Relaxed structures: GeSi3

One point defect at a time was put into GeSi3: Si vacancy (next to 1 Ge and 3 Si); Si vacancy (next to 4 Si). The perfect cell has 72 atoms. Its lattice was held, and the atoms relaxed.

GeSi3 (P3m1), relaxed in r2SCAN+rVV10:
{"group": "P3m1", "cell": {"a": 3.86, "c": 6.383}, "sites": [["Ge", "1c", "2/3", "1/3", 0.5633], ["Si", "1b", "1/3", "2/3", 0.0628], ["Si", "1b", "1/3", "2/3", 0.4332], ["Si", "1c", "2/3", "1/3", 0.9407]]}

A neutral Si vacancy (next to 1 Ge and 3 Si) in GeSi3 (P3m1), 72-atom cell, relaxed in r2SCAN:
{"group": "R3m", "cell": {"a": 11.605, "c": 38.366}, "sites": [["Ge", "3a", 0, 0, 0.1281], ["Ge", "3a", 0, 0, 0.2953], ["Ge", "3a", 0, 0, 0.4618], ["Ge", "3a", 0, 0, 0.6284], ["Ge", "3a", 0, 0, 0.7953], ["Ge", "3a", 0, 0, 0.9552], ["Ge", "18c", 0, 0.3335, 0.9617], ["Ge", "18c", 0.0005, 0.3329, 0.7953], ["Si", "3a", 0, 0, 0.0651], ["Si", "3a", 0, 0, 0.2324], ["Si", "3a", 0, 0, 0.3989], ["Si", "3a", 0, 0, 0.5655], ["Si", "3a", 0, 0, 0.7323], ["Si", "9b", 0.2175, 0.1087, 0.8798], ["Si", "9b", 0.2182, 0.1091, 0.9817], ["Si", "9b", 0.2209, 0.1105, 0.0442], ["Si", "9b", 0.2216, 0.1108, 0.1502], ["Si", "9b", 0.2216, 0.1108, 0.8182], ["Si", "9b", 0.2219, 0.111, 0.545], ["Si", "9b", 0.222, 0.111, 0.2119], ["Si", "9b", 0.2221, 0.111, 0.7118], ["Si", "9b", 0.2221, 0.111, 0.6501], ["Si", "9b", 0.2221, 0.4442, 0.9835], ["Si", "9b", 0.2222, 0.4444, 0.0453], ["Si", "9b", 0.2222, 0.4444, 0.1501], ["Si", "18c", 0.0002, 0.3315, 0.8989], ["Si", "18c", 0.0009, 0.3335, 0.732]]}

A neutral Si vacancy (next to 1 Ge and 3 Si) in GeSi3 (P3m1), 72-atom cell, relaxed in PBEsol:
{"group": "R3m", "cell": {"a": 11.589, "c": 38.275}, "sites": [["Ge", "3a", 0, 0, 0.051], ["Ge", "3a", 0, 0, 0.2051], ["Ge", "3a", 0, 0, 0.3717], ["Ge", "3a", 0, 0, 0.5382], ["Ge", "3a", 0, 0, 0.7046], ["Ge", "3a", 0, 0, 0.8717], ["Ge", "18c", 0.0005, 0.3323, 0.0385], ["Ge", "18c", 0.0016, 0.3347, 0.8712], ["Si", "3a", 0, 0, 0.268], ["Si", "3a", 0, 0, 0.4348], ["Si", "3a", 0, 0, 0.6011], ["Si", "3a", 0, 0, 0.7676], ["Si", "3a", 0, 0, 0.9346], ["Si", "9b", 0.1006, 0.2013, 0.1189], ["Si", "9b", 0.1062, 0.2123, 0.0185], ["Si", "9b", 0.1102, 0.2204, 0.1809], ["Si", "9b", 0.1102, 0.2204, 0.9561], ["Si", "9b", 0.1103, 0.5551, 0.3498], ["Si", "9b", 0.1107, 0.5554, 0.4543], ["Si", "9b", 0.1107, 0.5554, 0.2879], ["Si", "9b", 0.1108, 0.5554, 0.1214], ["Si", "9b", 0.1108, 0.2216, 0.8494], ["Si", "9b", 0.1109, 0.5554, 0.0167], ["Si", "9b", 0.1109, 0.5555, 0.1831], ["Si", "9b", 0.111, 0.5555, 0.955], ["Si", "18c", 0.0003, 0.3347, 0.6013], ["Si", "18c", 0.0011, 0.3291, 0.1015]]}

A neutral Si vacancy (next to 1 Ge and 3 Si) in GeSi3 (P3m1), 72-atom cell, relaxed in r2SCAN+rVV10:
{"group": "R3m", "cell": {"a": 11.58, "c": 38.3}, "sites": [["Ge", "3a", 0, 0, 0.1281], ["Ge", "3a", 0, 0, 0.2954], ["Ge", "3a", 0, 0, 0.4618], ["Ge", "3a", 0, 0, 0.6284], ["Ge", "3a", 0, 0, 0.7952], ["Ge", "3a", 0, 0, 0.9542], ["Ge", "18c", 0, 0.3334, 0.9617], ["Ge", "18c", 0.0005, 0.3327, 0.7953], ["Si", "3a", 0, 0, 0.0652], ["Si", "3a", 0, 0, 0.2324], ["Si", "3a", 0, 0, 0.3989], ["Si", "3a", 0, 0, 0.5655], ["Si", "3a", 0, 0, 0.7323], ["Si", "9b", 0.2147, 0.1073, 0.8801], ["Si", "9b", 0.2175, 0.1088, 0.9816], ["Si", "9b", 0.2207, 0.1103, 0.0441], ["Si", "9b", 0.2212, 0.1106, 0.8183], ["Si", "9b", 0.2215, 0.1108, 0.1502], ["Si", "9b", 0.222, 0.111, 0.545], ["Si", "9b", 0.222, 0.111, 0.212], ["Si", "9b", 0.2221, 0.111, 0.6501], ["Si", "9b", 0.2221, 0.4442, 0.9835], ["Si", "9b", 0.2221, 0.111, 0.7118], ["Si", "9b", 0.2222, 0.4444, 0.0454], ["Si", "9b", 0.2222, 0.4444, 0.1501], ["Si", "18c", 0.0001, 0.3311, 0.8989], ["Si", "18c", 0.001, 0.3335, 0.732]]}

A neutral Si vacancy (next to 4 Si) in GeSi3 (P3m1), 72-atom cell, relaxed in r2SCAN:
{"group": "R3m", "cell": {"a": 11.605, "c": 38.366}, "sites": [["Ge", "9b", 0.1017, 0.2034, 0.1845], ["Ge", "9b", 0.1108, 0.2216, 0.5162], ["Ge", "9b", 0.1109, 0.5554, 0.3496], ["Ge", "9b", 0.1109, 0.2218, 0.3495], ["Ge", "9b", 0.111, 0.5555, 0.6829], ["Ge", "9b", 0.1111, 0.2221, 0.8498], ["Si", "3a", 0, 0, 0.0378], ["Si", "3a", 0, 0, 0.0992], ["Si", "3a", 0, 0, 0.265], ["Si", "3a", 0, 0, 0.3712], ["Si", "3a", 0, 0, 0.433], ["Si", "3a", 0, 0, 0.5382], ["Si", "3a", 0, 0, 0.5999], ["Si", "3a", 0, 0, 0.7046], ["Si", "3a", 0, 0, 0.7663], ["Si", "3a", 0, 0, 0.8715], ["Si", "3a", 0, 0, 0.9332], ["Si", "9b", 0.1103, 0.2206, 0.1211], ["Si", "9b", 0.1104, 0.2207, 0.2858], ["Si", "9b", 0.1108, 0.5554, 0.2866], ["Si", "9b", 0.1109, 0.5554, 0.62], ["Si", "9b", 0.1109, 0.2218, 0.4534], ["Si", "9b", 0.1109, 0.2219, 0.7868], ["Si", "18c", 0, 0.3331, 0.0381], ["Si", "18c", 0.0002, 0.3331, 0.9328], ["Si", "18c", 0.0003, 0.3328, 0.1001], ["Si", "18c", 0.0004, 0.3292, 0.2045]]}

A neutral Si vacancy (next to 4 Si) in GeSi3 (P3m1), 72-atom cell, relaxed in PBEsol:
{"group": "R3m", "cell": {"a": 11.589, "c": 38.275}, "sites": [["Ge", "9b", 0.1928, 0.0964, 0.8145], ["Ge", "9b", 0.2215, 0.1108, 0.6507], ["Ge", "9b", 0.2217, 0.1108, 0.4838], ["Ge", "9b", 0.222, 0.444, 0.9837], ["Ge", "9b", 0.2221, 0.4441, 0.6505], ["Ge", "9b", 0.2221, 0.4442, 0.8168], ["Si", "3a", 0, 0, 0.0667], ["Si", "3a", 0, 0, 0.1284], ["Si", "3a", 0, 0, 0.2337], ["Si", "3a", 0, 0, 0.2954], ["Si", "3a", 0, 0, 0.4], ["Si", "3a", 0, 0, 0.4617], ["Si", "3a", 0, 0, 0.567], ["Si", "3a", 0, 0, 0.6288], ["Si", "3a", 0, 0, 0.7376], ["Si", "3a", 0, 0, 0.9009], ["Si", "3a", 0, 0, 0.9624], ["Si", "9b", 0.2193, 0.1096, 0.7146], ["Si", "9b", 0.2196, 0.1098, 0.8784], ["Si", "9b", 0.2218, 0.1109, 0.5466], ["Si", "9b", 0.2219, 0.1109, 0.2132], ["Si", "9b", 0.222, 0.4439, 0.0467], ["Si", "9b", 0.222, 0.4439, 0.7134], ["Si", "18c", 0.0003, 0.3334, 0.7339], ["Si", "18c", 0.0004, 0.3335, 0.6285], ["Si", "18c", 0.0014, 0.3341, 0.5663], ["Si", "18c", 0.0063, 0.3386, 0.4623]]}

A neutral Si vacancy (next to 4 Si) in GeSi3 (P3m1), 72-atom cell, relaxed in r2SCAN+rVV10:
{"group": "R3m", "cell": {"a": 11.58, "c": 38.3}, "sites": [["Ge", "9b", 0.1004, 0.2008, 0.1847], ["Ge", "9b", 0.1108, 0.5554, 0.3496], ["Ge", "9b", 0.1108, 0.2217, 0.5162], ["Ge", "9b", 0.1109, 0.2217, 0.3495], ["Ge", "9b", 0.1109, 0.5555, 0.6829], ["Ge", "9b", 0.1111, 0.2221, 0.8498], ["Si", "3a", 0, 0, 0.0377], ["Si", "3a", 0, 0, 0.0992], ["Si", "3a", 0, 0, 0.2643], ["Si", "3a", 0, 0, 0.3712], ["Si", "3a", 0, 0, 0.433], ["Si", "3a", 0, 0, 0.5382], ["Si", "3a", 0, 0, 0.5999], ["Si", "3a", 0, 0, 0.7045], ["Si", "3a", 0, 0, 0.7663], ["Si", "3a", 0, 0, 0.8715], ["Si", "3a", 0, 0, 0.9332], ["Si", "9b", 0.1101, 0.2203, 0.1212], ["Si", "9b", 0.1102, 0.2204, 0.2857], ["Si", "9b", 0.1107, 0.5554, 0.2867], ["Si", "9b", 0.1108, 0.5554, 0.62], ["Si", "9b", 0.1109, 0.2218, 0.4535], ["Si", "9b", 0.1109, 0.2219, 0.7868], ["Si", "18c", 0.0001, 0.3331, 0.0381], ["Si", "18c", 0.0002, 0.3331, 0.9328], ["Si", "18c", 0.0004, 0.3328, 0.1002], ["Si", "18c", 0.0005, 0.3289, 0.2045]]}
